Orthorhombic TaIn2O4 from first principles

TaIn2O4 was derived from VGa2O4 (Imma) by replacing V by Ta, then replacing Ga by In.

VASP relaxed the cell in r2SCAN, with PBE PAW potentials (O, In_d, Ta_pv), a 520 eV cutoff, Gaussian smearing of 0.1 eV. That geometry also served for the hybrid HSE06 (VASP). A copy was also relaxed with the machine-learned potential SevenNet-0.

Computing times, on virtual CPUs of a shared AMD EPYC server
Method | k-points | One run
r2SCAN (VASP) | 7×7×7 | 3.8 min on 12 CPUs
HSE06 (VASP) | 6×6×6 | 2.6 h on 16 CPUs
SevenNet-0 | n/a | under 1 s on 1 CPU
One run is the wall time to compute the 14-atom cell from scratch, at fixed geometry with those k-points, plus any analysis of its bands, orbitals and charges, which differs between methods. HSE06 (VASP) takes its exact exchange from every second k-point along each axis.

A machine-learned potential finds that this structure, once disturbed, distorts and gains at least 117 meV per atom. HSE06 tends to make a metal's bands too wide and its moments too large, so a GGA is often nearer to measurement. The density of states is a broadened average over interpolated bands, and can be 20% or more from the value at the Fermi level itself.

The crystal is orthorhombic (Imma). Its primitive cell in POSCAR format:
TaIn2O4
1.0
-3.0658 3.817 4.7481
3.0658 -3.817 4.7481
3.0658 3.817 -4.7481
O Ta In
8 2 4
Direct
0.827 0.249 0.578
0.173 0.751 0.422
0.1709 0.249 0.922
0.8291 0.751 0.078
0.7903 0.2733 0.983
0.2097 0.7267 0.017
0.7903 0.8073 0.517
0.2097 0.1927 0.483
0 0.5 0
0 0 0.5
0.5 0 0.5
0 0 0
0.3891 0.6391 0.75
0.6109 0.3609 0.25

Property | Method and value
Formation energy (eV/atom) | r2SCAN gives −1.942, SevenNet-0 gives −1.827
Volume per atom (Å³) | r2SCAN gives 15.88, SevenNet-0 gives 16.86
Density of states within 0.4 eV of E_F (states/eV per atom) | r2SCAN gives 0.16, HSE06 gives 0.10

It has no band gap in r2SCAN, and the states at the Fermi level are mainly In s and O p. It has none in HSE06 either.

At 0 K, SevenNet-0 finds it unstable, with imaginary vibration at the zone centre (down to 162i cm⁻¹).